Crystal record: ZrSnGe2O8 (P-1)

This crystal was built from SnGeO4 (P21/c; itself made from SnO2 by substitution) by replacing 50% of the Sn by Zr in an ordered pattern.

How was it computed?
We optimised the atoms and lattice with plane-wave PBEsol in our DFT code, keeping the symmetry. We then ran G0W0@PBE (VASP) on the result. For comparison we relaxed it with the machine-learned potential MACE-MPA-0.

Computing times, on virtual CPUs of a shared Intel Xeon (Granite Rapids) server
Method | k-points | One run
PBEsol (our DFT code) | 5×5×5 | 74 s on 1 CPU
r2SCAN (our DFT code) | 5×5×5 | 64 s on 1 CPU
PBE0 (VASP) | 3×3×3 | not given
G0W0@PBE (VASP) | 2×2×2 | not given
MACE-MPA-0 | n/a | under 1 s on 1 CPU
One run is the wall time to compute the 12-atom cell from scratch, at fixed geometry with those k-points, plus any analysis of its bands, orbitals and charges, which differs between methods.

The G0W0@PBE gap is rough, as its k-mesh is coarse.

Where are the atoms?
The crystal is triclinic (P-1). Its primitive cell in fractional coordinates:
a, b, c = 4.926, 4.939, 4.979 Å; α, β, γ = 87.23°, 95.05°, 87.48°
O 0.8325 0.3394 0.1328
O 0.323 0.1945 0.7906
O 0.1839 0.8522 0.3674
O 0.646 0.6703 0.6983
O 0.354 0.3297 0.3017
O 0.8161 0.1478 0.6326
O 0.677 0.8055 0.2094
O 0.1675 0.6606 0.8672
Ge 0.5 0 0.5
Ge 0.5 0.5 0
Zr 0 0.5 0.5
Sn 0 0 0

What does the calculation predict?
Property | PBEsol | G0W0@PBE | MACE-MPA-0
Band gap (eV) | 2.58 | 4.15 | n/a
Formation energy (eV/atom) | −2.056 | n/a | −2.096
Volume per atom (Å³) | 10.03 | n/a | 10.40
Bulk modulus (GPa) | 235 | n/a | 211
Harmonic-mean electron mass (m_e) | 0.311 | n/a | n/a
Shear modulus (GPa) | 123 | n/a | 113

In PBEsol the gap is nearly direct; the valence edge is mainly O p.

What is known of its stability?
At 0 K, PBEsol finds it unstable, with imaginary vibration at the zone centre (down to 86i cm⁻¹).